Tetragonal Ca3AlO4F from first principles

This crystal was derived from Sr3AlO4F (I4/mcm) by replacing Sr by Ca.

Method
Structure relaxed by r2SCAN in our DFT code. Also run on that structure: the hybrid HSE06 (our DFT code). Relaxed separately: PBEsol (our DFT code).

Computing times, on virtual CPUs of a shared AMD EPYC server
Method | k-points | One run
r2SCAN (our DFT code) | 5×5×5 | 46 s on 1 CPU
PBEsol (our DFT code) | 5×5×5 | 27 s on 1 CPU
r2SCAN+D3(BJ)-ATM (our DFT code) | 5×5×5 | 24 s on 1 CPU
DD-r2SCANH (our DFT code) | 3×3×3 | 59 s on 2 CPUs
HSE06 (our DFT code) | 3×3×3 | 48 s on 1 CPU
HSE06+BSE (VASP) | 4×4×4 | not given
One run is the wall time to compute the 18-atom cell from scratch, at fixed geometry with those k-points, plus any analysis of its bands, orbitals and charges, which differs between methods. One run of DD-r2SCANH (our DFT code) leaves out the run for its permittivity. Semilocal runs correct the energies, forces and stresses of HSE06 (our DFT code) for a coarse k-mesh, and a single run's time leaves them out. The time of a method with +BSE in its name includes its semilocal bands and screening, but not the run whose gap it borrows.

The HSE06 k-mesh is coarse, which can put its gap about 0.05 eV off.

Structure
The crystal is tetragonal (I4/mcm). Its primitive cell in fractional coordinates:
a, b, c = 7.022, 7.022, 7.022 Å; α, β, γ = 126.27°, 126.27°, 79.44°
O 0.0046 0.5046 0.7981
O 0.9954 0.4954 0.2019
O 0.5046 0.7065 0.5
O 0.4954 0.2935 0.5
O 0.7065 0.2065 0.2019
O 0.2935 0.7935 0.7981
O 0.2065 0.0046 0.5
O 0.7935 0.9954 0.5
F 0 0 0
F 0.5 0.5 0
Al 0.75 0.25 0.5
Al 0.25 0.75 0.5
Ca 0.25 0.25 0
Ca 0.75 0.75 0
Ca 0.6673 0.1673 0.8346
Ca 0.3327 0.8327 0.1654
Ca 0.1673 0.3327 0.5
Ca 0.8327 0.6673 0.5

Stability
At 0 K, r2SCAN finds no imaginary vibration at the zone centre.

Properties
Property | Method and value
Band gap (eV) | r2SCAN gives 5.57, HSE06 gives 6.44, PBEsol gives 4.78
Formation energy (eV/atom) | r2SCAN gives −3.402, PBEsol gives −3.182
Volume per atom (Å³) | r2SCAN gives 12.09, PBEsol gives 11.95
Mean static permittivity | r2SCAN gives 26.7, PBEsol gives 33.5
Bulk modulus (GPa) | PBEsol gives 111

In r2SCAN the gap is indirect; the valence edge is mainly O p; the conduction edge is mainly Ca s and O s. The hybrid DD-r2SCANH in our DFT code disagrees on the band gap, giving 8.20 eV. Excitons were added by the Bethe-Salpeter equation (HSE06+BSE, in VASP), on PBEsol bands moved rigidly to the gap of HSE06. In tests, such excitons' binding energies lay up to 35% above those of published calculations. The ions are held still. In a polar crystal their screening weakens the real binding, at times severalfold if it is well under 1 eV. The equation's k-mesh and limited bands can put its refractive index 5% off, or 10% near the absorption edge. HSE06's gap is often 1 to 3 eV too narrow in a wide-gap crystal, and about 1 eV in a thin film, which puts the excitons too low by as much, and an index up to 15% too high. In HSE06+BSE, the lowest direct exciton's binding energy is 0.94 eV and the mean refractive index at 589 nm is 1.89. The binding energy counts from the smallest direct gap, and that exciton is dark or weak.